Cs5Ag3 (P3m1)

This crystal was modelled from K5Ag3 (P3m1; itself made from K by substitution) by replacing K by Cs.

Structure relaxed by PBE in the program VASP. Relaxed separately: the machine-learned potential PET-OMat-S.

Computing times, on virtual CPUs of a shared server
Method | k-points | One run
PBE (VASP) | 9×9×2 | 3.4 min on 2 CPUs
r2SCAN+D4 (VASP) | 9×9×2 | 33 min on 4 CPUs
PET-OMat-S | n/a | under 1 s on 1 CPU
One run is the wall time to compute the 8-atom cell from scratch, at fixed geometry with those k-points, plus any analysis of its bands, orbitals and charges, which differs between methods.

A machine-learned potential finds that this structure, once disturbed, distorts and gains at least 53 meV per atom. The density of states is a broadened average over interpolated bands, and can be 20% or more from the value at the Fermi level itself.

Method | Formation energy (eV/atom) | Volume per atom (Å³) | Density of states at E_F (states/eV per atom)
PBE | 0.084 | 69.23 | 0.69
PET-OMat-S | 0.078 | 68.54 | n/a

It has no band gap in PBE.

At 0 K, PET-OMat-S finds a vibration that is very soft or unstable. In PBE it is unstable against its elements.

data_Cs5Ag3
_symmetry_space_group_name_H-M 'P3m1'
_symmetry_Int_Tables_number 156
_cell_length_a 5.086
_cell_length_b 5.086
_cell_length_c 24.727
_cell_angle_alpha 90
_cell_angle_beta 90
_cell_angle_gamma 120
loop_
_atom_site_label
_atom_site_fract_x
_atom_site_fract_y
_atom_site_fract_z
Cs1 0.3333 0.6667 0.006
Cs2 0.6667 0.3333 0.3885
Cs3 0.3333 0.6667 0.1976
Cs4 0.3333 0.6667 0.5812
Cs5 0.6667 0.3333 0.8041
Ag1 0 0 0.1022
Ag2 0.3333 0.6667 0.7158
Ag3 0 0 0.7045